Relaxed structures: Ni3Fe

The outermost plane of Ni on both faces of a (111) film of Ni3Fe was replaced by Co, Pd or Pt. The film has 20 atoms in its cell. They relaxed, at the in-plane lattice that an earlier step gave it.

A (111) film of Ni3Fe, about 10 Å thick, spin-polarized, relaxed in PBE (VASP):
20
Lattice="5.0082 0 0 -2.5041 4.3372 0 0 0 21.1784" pbc="T T F"
Fe 2.504 1.446 6.539
Ni 0 1.455 6.53
Ni -1.244 3.61 6.53
Ni 1.244 3.61 6.53
Fe 0 2.891 8.501
Ni 1.25 0.722 8.552
Ni 3.758 0.722 8.552
Ni 2.504 2.893 8.552
Fe 0 0 10.589
Ni 2.504 0 10.589
Ni -1.252 2.169 10.589
Ni 1.252 2.169 10.589
Ni 0 1.444 12.626
Ni -1.254 3.615 12.626
Ni 1.254 3.615 12.626
Fe 2.504 1.446 12.678
Ni 1.26 0.728 14.649
Ni 3.748 0.728 14.649
Fe 0 2.891 14.64
Ni 2.504 2.882 14.649

A (111) film of Ni3Fe, about 10 Å thick, with Co for the outermost Ni, spin-polarized, relaxed in PBE (VASP):
20
Lattice="5.0082 0 0 -2.5041 4.3372 0 0 0 21.1183" pbc="T T F"
Co 0 1.441 6.498
Fe 2.504 1.446 6.487
Co -1.256 3.617 6.498
Co 1.256 3.617 6.498
Ni 1.258 0.726 8.509
Ni 3.751 0.726 8.509
Fe 0 2.891 8.471
Ni 2.504 2.885 8.509
Fe 0 0 10.559
Ni 2.504 0 10.559
Ni -1.252 2.169 10.559
Ni 1.252 2.169 10.559
Fe 2.504 1.446 12.647
Ni 0 1.452 12.609
Ni -1.246 3.611 12.609
Ni 1.246 3.611 12.609
Co 1.248 0.721 14.62
Co 3.76 0.721 14.62
Fe 0 2.891 14.631
Co 2.504 2.896 14.62

A (111) film of Ni3Fe, about 10 Å thick, with Pd for the outermost Ni, spin-polarized, relaxed in PBE (VASP):
20
Lattice="5.0082 0 0 -2.5041 4.3372 0 0 0 21.1183" pbc="T T F"
Pd 0 1.447 6.247
Pd -1.251 3.614 6.247
Pd 1.251 3.614 6.247
Fe 2.504 1.446 6.553
Ni 1.248 0.72 8.533
Ni 3.76 0.72 8.533
Fe 0 2.891 8.463
Ni 2.504 2.896 8.533
Fe 0 0 10.559
Ni 2.504 0 10.559
Ni -1.252 2.169 10.559
Ni 1.252 2.169 10.559
Ni 0 1.441 12.586
Ni -1.256 3.617 12.586
Ni 1.256 3.617 12.586
Fe 2.504 1.446 12.655
Fe 0 2.891 14.565
Pd 1.253 0.723 14.871
Pd 3.755 0.723 14.871
Pd 2.504 2.89 14.871

A (111) film of Ni3Fe, about 10 Å thick, with Pt for the outermost Ni, spin-polarized, relaxed in PBE (VASP):
20
Lattice="5.0082 0 0 -2.5041 4.3372 0 0 0 21.1183" pbc="T T F"
Pt 0 1.447 6.288
Pt -1.251 3.614 6.288
Pt 1.251 3.614 6.288
Fe 2.504 1.446 6.393
Ni 1.258 0.726 8.534
Ni 3.75 0.726 8.534
Fe 0 2.891 8.486
Ni 2.504 2.884 8.534
Fe 0 0 10.559
Ni 2.504 0 10.559
Ni -1.252 2.169 10.559
Ni 1.252 2.169 10.559
Fe 2.504 1.446 12.632
Ni 0 1.453 12.584
Ni -1.246 3.611 12.584
Ni 1.246 3.611 12.584
Fe 0 2.891 14.725
Pt 1.253 0.724 14.831
Pt 3.755 0.724 14.831
Pt 2.504 2.89 14.831
